Relaxed structures: GeC

A uniaxial stress strained GeC along [010]. Positive strain is tensile. The atoms and the rest of the lattice relaxed, so that the only stress is the imposed one.

GeC (Cm), unstable to distortion according to a learned potential, relaxed in PBEsol (GPAW):
{"group": "Cm", "cell": {"a": 10.12, "b": 2.936, "c": 6.897, "beta": 106.31}, "sites": [["C", "2a", 0.0515, 0, 0.7115], ["C", "2a", 0.0621, 0, 0.9315], ["C", "2a", 0.1138, 0.5, 0.0311], ["C", "2a", 0.2761, 0, 0.4568], ["Ge", "2a", 0.1603, 0.5, 0.3278], ["Ge", "2a", 0.2506, 0, 0.7292], ["Ge", "2a", 0.3551, 0.5, 0.037], ["Ge", "2a", 0.4807, 0, 0.5251]]}

GeC (Cm), -1.2% uniaxial strain along [010], relaxed in PBEsol (GPAW):
{"group": "Cm", "cell": {"a": 10.131, "b": 2.901, "c": 6.906, "beta": 106.1}, "sites": [["C", "2a", 0.0519, 0, 0.7121], ["C", "2a", 0.0623, 0, 0.932], ["C", "2a", 0.1132, 0.5, 0.031], ["C", "2a", 0.2766, 0, 0.4569], ["Ge", "2a", 0.16, 0.5, 0.3271], ["Ge", "2a", 0.2501, 0, 0.7282], ["Ge", "2a", 0.3555, 0.5, 0.0379], ["Ge", "2a", 0.4805, 0, 0.5247]]}

GeC (Cm), +1.2% uniaxial strain along [010], relaxed in PBEsol (GPAW):
{"group": "Cm", "cell": {"a": 10.106, "b": 2.972, "c": 6.888, "beta": 106.47}, "sites": [["C", "2a", 0.0511, 0, 0.711], ["C", "2a", 0.0617, 0, 0.9312], ["C", "2a", 0.1145, 0.5, 0.0313], ["C", "2a", 0.2757, 0, 0.4565], ["Ge", "2a", 0.1606, 0.5, 0.3284], ["Ge", "2a", 0.2509, 0, 0.7298], ["Ge", "2a", 0.3548, 0.5, 0.0362], ["Ge", "2a", 0.4808, 0, 0.5256]]}

GeC (Cm), +2.4% uniaxial strain along [010], relaxed in PBEsol (GPAW):
{"group": "Cm", "cell": {"a": 10.092, "b": 3.007, "c": 6.88, "beta": 106.65}, "sites": [["C", "2a", 0.0507, 0, 0.7104], ["C", "2a", 0.0613, 0, 0.9307], ["C", "2a", 0.1153, 0.5, 0.0314], ["C", "2a", 0.2752, 0, 0.4563], ["Ge", "2a", 0.1608, 0.5, 0.3289], ["Ge", "2a", 0.2511, 0, 0.7304], ["Ge", "2a", 0.3547, 0.5, 0.0359], ["Ge", "2a", 0.481, 0, 0.5259]]}

GeC (Cm), +2.4% uniaxial strain along [010], other dimensions held, relaxed in PBEsol (GPAW):
{"group": "Cm", "cell": {"a": 10.118, "b": 3.007, "c": 6.897, "beta": 106.29}, "sites": [["C", "2a", 0.0505, 0, 0.7113], ["C", "2a", 0.0612, 0, 0.9314], ["C", "2a", 0.1153, 0.5, 0.0317], ["C", "2a", 0.2755, 0, 0.4562], ["Ge", "2a", 0.1617, 0.5, 0.3289], ["Ge", "2a", 0.2503, 0, 0.7295], ["Ge", "2a", 0.3543, 0.5, 0.0339], ["Ge", "2a", 0.4812, 0, 0.5271]]}
